Computed properties of Ta5Mo3N8 (Amm2)

Ta5Mo3N8 was built from NbN (P63/mmc) by replacing 62.5% of the Nb by Ta in an ordered pattern, then replacing Nb by Mo.

Method
The DFT code relaxed the cell in r2SCAN, with the DFT code's soft PAW datasets, plane waves to 500 eV, Gaussian smearing of 0.1 eV. A copy was also relaxed with the hybrid HSE06 and PBEsol.

Computing times, on virtual CPUs of a shared AMD EPYC server
Method | k-points | One run
r2SCAN | 6×6×6 | 2 min on 1 CPU
PBEsol | 6×6×6 | 63 s on 1 CPU
r2SCAN+SOC | 6×6×6 | 2.8 min on 2 CPUs
HSE06 | 6×6×6 | 88 s on 8 CPUs
One run is the wall time to compute the 16-atom cell from scratch, at fixed geometry with those k-points, plus any analysis of its bands, orbitals and charges, which differs between methods.

HSE06 tends to make a metal's bands too wide and its moments too large, so a GGA is often nearer to measurement. The density of states is a broadened average over interpolated bands, and can be 20% or more from the value at the Fermi level itself.

Structure
The crystal is orthorhombic (Amm2). Its primitive cell in POSCAR format:
Ta5Mo3N8
1.0
0 0 5.5712
5.8654 -0.008 0
2.9258 5.0836 0
N Mo Ta
8 3 5
Direct
0.9993 0.9994 0.9994
0.0007 0.0001 0.5001
0.0012 0.5001 0.0001
0.9993 0.4994 0.4994
0.5007 0.9994 0.9994
0.4993 0.0001 0.5001
0.4988 0.5001 0.0001
0.5007 0.4994 0.4994
0.25 0.8324 0.3324
0.25 0.3328 0.8328
0.75 0.6669 0.1669
0.25 0.8345 0.8346
0.25 0.3346 0.3345
0.75 0.1682 0.1642
0.75 0.1684 0.6684
0.75 0.6642 0.6682

Properties
Formation energy (eV/atom): r2SCAN gives −0.887, HSE06 gives −0.804, PBEsol gives −0.923
Volume per atom (Å³): r2SCAN gives 10.39, HSE06 gives 10.24, PBEsol gives 10.22
Bulk modulus (GPa): r2SCAN gives 359, PBEsol gives 366
Density of states within 0.4 eV of E_F (states/eV per atom): r2SCAN gives 0.39, HSE06 gives 0.33, PBEsol gives 0.38

It has no band gap in r2SCAN, and the states at the Fermi level are mainly Mo d and Ta d. It has none in HSE06 either.

Stability
At 0 K, PBEsol finds no imaginary vibration at the zone centre, though the machine-learned potential MACE-MPA-0 finds it unstable, with imaginary vibration at the zone centre (down to 63i cm⁻¹).